Relaxed structures: BaAg5

In BaAg5, every Ba atom was replaced by Mg, Y, Cd or Eu. Each began in the structure of BaAg5, and the atoms and the lattice relaxed within its symmetry.

BaAg5 (F-43m), relaxed in PBEsol (our DFT code):
{"group": "F-43m", "cell": {"a": 7.949}, "sites": [["Ag", "4c", 0.25, 0.25, 0.25], ["Ag", "16e", 0.1239, 0.1239, 0.6239], ["Ba", "4a", 0, 0, 0]]}

BaAg5 (F-43m), relaxed in PBEsol+U (VASP):
{"group": "F-43m", "cell": {"a": 7.943}, "sites": [["Ag", "4c", 0.25, 0.25, 0.25], ["Ag", "16e", 0.1239, 0.1239, 0.6239], ["Ba", "4a", 0, 0, 0]]}

BaAg5 (F-43m), relaxed in r2SCAN-L (VASP):
{"group": "F-43m", "cell": {"a": 8.135}, "sites": [["Ag", "4c", 0.25, 0.25, 0.25], ["Ag", "16e", 0.1237, 0.1237, 0.6237], ["Ba", "4a", 0, 0, 0]]}

BaAg5 (F-43m), relaxed in HISS (our DFT code):
{"group": "F-43m", "cell": {"a": 8.164}, "sites": [["Ag", "4c", 0.25, 0.25, 0.25], ["Ag", "16e", 0.1238, 0.1238, 0.6238], ["Ba", "4a", 0, 0, 0]]}

BaAg5 (F-43m), relaxed in BLYP (SIESTA):
{"group": "F-43m", "cell": {"a": 8.395}, "sites": [["Ag", "4c", 0.25, 0.25, 0.25], ["Ag", "16e", 0.1236, 0.1236, 0.6236], ["Ba", "4a", 0, 0, 0]]}

MgAg5 (F-43m), unstable to distortion according to a learned potential, relaxed in PBEsol+U (VASP):
{"group": "F-43m", "cell": {"a": 7.594}, "sites": [["Ag", "4c", 0.25, 0.25, 0.25], ["Ag", "16e", 0.125, 0.125, 0.625], ["Mg", "4a", 0, 0, 0]]}

MgAg5 (F-43m), unstable to distortion according to a learned potential, relaxed in r2SCAN (VASP):
{"group": "F-43m", "cell": {"a": 7.677}, "sites": [["Ag", "4c", 0.25, 0.25, 0.25], ["Ag", "16e", 0.125, 0.125, 0.625], ["Mg", "4a", 0, 0, 0]]}

MgAg5 (F-43m), unstable to distortion according to a learned potential, relaxed in r2SCAN-L (VASP):
{"group": "F-43m", "cell": {"a": 7.726}, "sites": [["Ag", "4c", 0.25, 0.25, 0.25], ["Ag", "16e", 0.125, 0.125, 0.625], ["Mg", "4a", 0, 0, 0]]}

MgAg5 (F-43m), unstable to distortion according to a learned potential, relaxed in HISS (our DFT code):
{"group": "F-43m", "cell": {"a": 7.756}, "sites": [["Ag", "4c", 0.25, 0.25, 0.25], ["Ag", "16e", 0.125, 0.125, 0.625], ["Mg", "4a", 0, 0, 0]]}

MgAg5 (F-43m), unstable to distortion according to a learned potential, relaxed in HSE06 (our DFT code):
{"group": "F-43m", "cell": {"a": 7.748}, "sites": [["Ag", "4c", 0.25, 0.25, 0.25], ["Ag", "16e", 0.125, 0.125, 0.625], ["Mg", "4a", 0, 0, 0]]}

YAg5 (F-43m), relaxed in PBEsol+U (VASP):
{"group": "F-43m", "cell": {"a": 7.664}, "sites": [["Ag", "4c", 0.25, 0.25, 0.25], ["Ag", "16e", 0.1246, 0.1246, 0.6246], ["Y", "4a", 0, 0, 0]]}

YAg5 (F-43m), relaxed in r2SCAN-L (VASP):
{"group": "F-43m", "cell": {"a": 7.802}, "sites": [["Ag", "4c", 0.25, 0.25, 0.25], ["Ag", "16e", 0.1246, 0.1246, 0.6246], ["Y", "4a", 0, 0, 0]]}

YAg5 (F-43m), relaxed in HISS (our DFT code):
{"group": "F-43m", "cell": {"a": 7.822}, "sites": [["Ag", "4c", 0.25, 0.25, 0.25], ["Ag", "16e", 0.1245, 0.1245, 0.6245], ["Y", "4a", 0, 0, 0]]}

YAg5 (F-43m), relaxed in BLYP (SIESTA):
{"group": "F-43m", "cell": {"a": 7.985}, "sites": [["Ag", "4c", 0.25, 0.25, 0.25], ["Ag", "16e", 0.1246, 0.1246, 0.6246], ["Y", "4a", 0, 0, 0]]}

CdAg5 (F-43m), unstable to distortion according to a learned potential, relaxed in PBEsol (our DFT code):
{"group": "F-43m", "cell": {"a": 7.607}, "sites": [["Ag", "4c", 0.25, 0.25, 0.25], ["Ag", "16e", 0.1249, 0.1249, 0.6249], ["Cd", "4a", 0, 0, 0]]}

CdAg5 (F-43m), unstable to distortion according to a learned potential, relaxed in PBEsol+U (VASP):
{"group": "F-43m", "cell": {"a": 7.603}, "sites": [["Ag", "4c", 0.25, 0.25, 0.25], ["Ag", "16e", 0.1249, 0.1249, 0.6249], ["Cd", "4a", 0, 0, 0]]}

CdAg5 (F-43m), unstable to distortion according to a learned potential, relaxed in r2SCAN (VASP):
{"group": "F-43m", "cell": {"a": 7.704}, "sites": [["Ag", "4c", 0.25, 0.25, 0.25], ["Ag", "16e", 0.1249, 0.1249, 0.6249], ["Cd", "4a", 0, 0, 0]]}

CdAg5 (F-43m), unstable to distortion according to a learned potential, relaxed in r2SCAN-L (VASP):
{"group": "F-43m", "cell": {"a": 7.762}, "sites": [["Ag", "4c", 0.25, 0.25, 0.25], ["Ag", "16e", 0.1249, 0.1249, 0.6249], ["Cd", "4a", 0, 0, 0]]}

CdAg5 (F-43m), unstable to distortion according to a learned potential, relaxed in HISS (our DFT code):
{"group": "F-43m", "cell": {"a": 7.77}, "sites": [["Ag", "4c", 0.25, 0.25, 0.25], ["Ag", "16e", 0.1249, 0.1249, 0.6249], ["Cd", "4a", 0, 0, 0]]}

CdAg5 (F-43m), unstable to distortion according to a learned potential, relaxed in HSE06 (our DFT code):
{"group": "F-43m", "cell": {"a": 7.774}, "sites": [["Ag", "4c", 0.25, 0.25, 0.25], ["Ag", "16e", 0.1249, 0.1249, 0.6249], ["Cd", "4a", 0, 0, 0]]}

EuAg5 (F-43m), spin-polarized, relaxed in PBEsol (our DFT code):
{"group": "F-43m", "cell": {"a": 7.763}, "sites": [["Ag", "4c", 0.25, 0.25, 0.25], ["Ag", "16e", 0.1244, 0.1244, 0.6244], ["Eu", "4a", 0, 0, 0]]}

EuAg5 (F-43m), spin-polarized, relaxed in PBEsol+U (VASP):
{"group": "F-43m", "cell": {"a": 7.795}, "sites": [["Ag", "4c", 0.25, 0.25, 0.25], ["Ag", "16e", 0.1244, 0.1244, 0.6244], ["Eu", "4a", 0, 0, 0]]}

EuAg5 (F-43m), spin-polarized, relaxed in r2SCAN (VASP):
{"group": "F-43m", "cell": {"a": 7.871}, "sites": [["Ag", "4c", 0.25, 0.25, 0.25], ["Ag", "16e", 0.1244, 0.1244, 0.6244], ["Eu", "4a", 0, 0, 0]]}

EuAg5 (F-43m), spin-polarized, relaxed in HISS (our DFT code):
{"group": "F-43m", "cell": {"a": 7.999}, "sites": [["Ag", "4c", 0.25, 0.25, 0.25], ["Ag", "16e", 0.1243, 0.1243, 0.6243], ["Eu", "4a", 0, 0, 0]]}

EuAg5 (F-43m), spin-polarized, relaxed in HSE06 (our DFT code):
{"group": "F-43m", "cell": {"a": 7.991}, "sites": [["Ag", "4c", 0.25, 0.25, 0.25], ["Ag", "16e", 0.1244, 0.1244, 0.6244], ["Eu", "4a", 0, 0, 0]]}
